Relaxed structures: Bi2TeSe2

Sheets with different numbers of (100) layers were taken from layered Bi2TeSe2, stacked as in the bulk. Indices refer to the conventional cell of the ordered crystal (C2/m). On the hexagonal axes of the simpler crystal in which Te and Se aren't told apart, (100) is of the type {0001}. Each sheet stands free in vacuum, and its atoms and in-plane lattice relaxed.

Bi2TeSe2 (C2/m), relaxed in PBE+D3(BJ) (GPAW):
{"group": "C2/m", "cell": {"a": 19.667, "b": 4.216, "c": 7.285, "beta": 97.99}, "sites": [["Bi", "4i", 0.1521, 0.5, 0.0504], ["Bi", "4i", 0.1549, 0, 0.5438], ["Se", "4i", 0.0739, 0.5, 0.3535], ["Se", "4i", 0.2483, 0.5, 0.7515], ["Te", "4i", 0.0608, 0, 0.843]]}

A sheet of Bi2TeSe2 (C2/m), 1 layer, relaxed in PBE+D3(BJ) (GPAW):
10
Lattice="7.2497 0 0 0 4.1902 0 0 0 20.3585" pbc="T T F"
Te 1.219 2.095 6.468
Se 4.831 0 6.726
Bi 2.448 0 8.275
Bi 6.019 2.095 8.288
Se 7.248 0 10.155
Se 3.627 2.095 10.203
Bi 4.856 0 12.07
Bi 1.176 2.095 12.084
Se 6.044 2.095 13.632
Te 2.406 0 13.891

A sheet of Bi2TeSe2 (C2/m), 2 layers, relaxed in PBE+D3(BJ) (GPAW):
20
Lattice="7.2626 0 0 0 4.2009 0 0 0 30.1526" pbc="T T F"
Te 1.215 2.1 6.465
Se 4.839 0 6.727
Bi 2.448 0 8.264
Bi 6.027 2.1 8.284
Se 0.003 0 10.143
Se 3.62 2.1 10.197
Bi 4.865 0 12.031
Bi 1.177 2.1 12.081
Se 6.029 2.1 13.616
Te 2.432 0 13.873
Te 7.075 0 16.28
Se 3.478 2.1 16.536
Bi 4.641 0 18.122
Bi 1.067 2.1 18.072
Se 2.241 0 20.01
Se 5.886 2.1 19.955
Bi 7.059 0 21.889
Bi 3.48 2.1 21.868
Se 4.668 0 23.425
Te 1.029 2.1 23.687
